Relaxed structures: Ag2InSbO5

In Ag2InSbO5, every Sb atom was replaced by V or Ta. Each began in the structure of Ag2InSbO5, and the atoms and the lattice relaxed within its symmetry.

Ag2InSbO5 (P4mm), unstable to distortion according to a learned potential, relaxed in PBE (GPAW):
{"group": "P4mm", "cell": {"a": 4.017, "c": 8.351}, "sites": [["Ag", "1a", 0, 0, 0.0252], ["Ag", "1a", 0, 0, 0.4177], ["In", "1b", 0.5, 0.5, 0.2643], ["O", "1b", 0.5, 0.5, 0.5228], ["O", "2c", 0, 0.5, 0.2006], ["O", "2c", 0, 0.5, 0.8087], ["Sb", "1b", 0.5, 0.5, 0.7515]]}

Ag2InSbO5 (P4mm), unstable to distortion according to a learned potential, relaxed in PW91 (SIESTA):
{"group": "P4mm", "cell": {"a": 4.084, "c": 8.305}, "sites": [["Ag", "1a", 0, 0, 0.0171], ["Ag", "1a", 0, 0, 0.4042], ["In", "1b", 0.5, 0.5, 0.2592], ["O", "1b", 0.5, 0.5, 0.5201], ["O", "2c", 0, 0.5, 0.1983], ["O", "2c", 0, 0.5, 0.8238], ["Sb", "1b", 0.5, 0.5, 0.755]]}

Ag2InVO5 (P4mm), unstable to distortion according to a learned potential, relaxed in PW91 (SIESTA):
{"group": "P4mm", "cell": {"a": 3.892, "c": 8.199}, "sites": [["Ag", "1a", 0, 0, 0.0108], ["Ag", "1a", 0, 0, 0.4371], ["In", "1b", 0.5, 0.5, 0.273], ["O", "1b", 0.5, 0.5, 0.5487], ["O", "2c", 0, 0.5, 0.1948], ["O", "2c", 0, 0.5, 0.793], ["V", "1b", 0.5, 0.5, 0.7547]]}

Ag2InTaO5 (P4mm), unstable to distortion according to a learned potential, relaxed in PBE (GPAW):
{"group": "P4mm", "cell": {"a": 4.002, "c": 8.426}, "sites": [["Ag", "1a", 0, 0, 0.0271], ["Ag", "1a", 0, 0, 0.4082], ["In", "1b", 0.5, 0.5, 0.2692], ["O", "1b", 0.5, 0.5, 0.5355], ["O", "2c", 0, 0.5, 0.2113], ["O", "2c", 0, 0.5, 0.7931], ["Ta", "1b", 0.5, 0.5, 0.7511]]}

Ag2InTaO5 (P4mm), unstable to distortion according to a learned potential, relaxed in PW91 (SIESTA):
{"group": "P4mm", "cell": {"a": 4.003, "c": 8.413}, "sites": [["Ag", "1a", 0, 0, 0.0254], ["Ag", "1a", 0, 0, 0.4071], ["In", "1b", 0.5, 0.5, 0.2707], ["O", "1b", 0.5, 0.5, 0.539], ["O", "2c", 0, 0.5, 0.2059], ["O", "2c", 0, 0.5, 0.7956], ["Ta", "1b", 0.5, 0.5, 0.7548]]}
